Computed properties of Ti2Co5Ag3 (P3m1)

The starting structure is that of Ag (P6_3/mmc), with 1/2 of the Ag replaced by Co and 1/5 of the Ag replaced by Ti in one ordered arrangement.

PBEsol: plane-wave DFT (VASP), gave the structure
PET-OMat-S: machine-learned potential, relaxed for itself
r2SCAN: meta-GGA DFT (VASP), at the PBEsol geometry
MS1: meta-GGA DFT (VASP), at the PBEsol geometry

Computing times, on virtual CPUs of a shared Intel Xeon server
Method | k-points | One run
PBEsol (VASP) | 14×14×2 | not given
r2SCAN (VASP) | 14×14×2 | not given
MS1 (VASP) | 14×14×2 | not given
PET-OMat-S | n/a | under 1 s on 1 CPU
PBEsol+DMFT (w2dynamics) | 14×14×2 | 23 min on 16 CPUs
One run is the wall time to compute the 10-atom cell from scratch, at fixed geometry with those k-points, plus any analysis of its bands, orbitals and charges, which differs between methods. DMFT's k-points and times are for primitive cells, which can have fewer atoms, and one run covers its bands and all the iterations of its loop.

MS1 is a meta-GGA “made simple”, with one fitted parameter. The density of states is a broadened average over interpolated bands, and can be 20% or more from the value at the Fermi level itself. The spins were started parallel, and another order may lie lower. The k-mesh alone can make changes of about 3% in the density of states, so its trend here is hardly resolved.

The crystal is trigonal (P3m1). Its primitive cell in POSCAR format:
Ti2Co5Ag3
1.0
2.6517 0 0
-1.3258 2.2964 0
0 0 22.1282
Ti Co Ag
2 5 3
Direct
0 0 0.5477
0.6667 0.3333 0.6623
0.6667 0.3333 0.0473
0 0 0.1301
0 0 0.3335
0.6667 0.3333 0.8771
0 0 0.9598
0.6667 0.3333 0.2322
0.6667 0.3333 0.4355
0 0 0.7744

Property | Method and value
Formation energy (eV/atom) | PBEsol gives 0.269, PET-OMat-S gives 0.256
Bulk modulus (GPa) | PET-OMat-S gives 128
Density of states within 0.4 eV of E_F (states/eV per atom) | PBEsol gives 1.03, r2SCAN gives 0.82, MS1 gives 0.74

At 0 K, PET-OMat-S finds no imaginary vibration at the zone centre. In PBEsol it is unstable against its elements.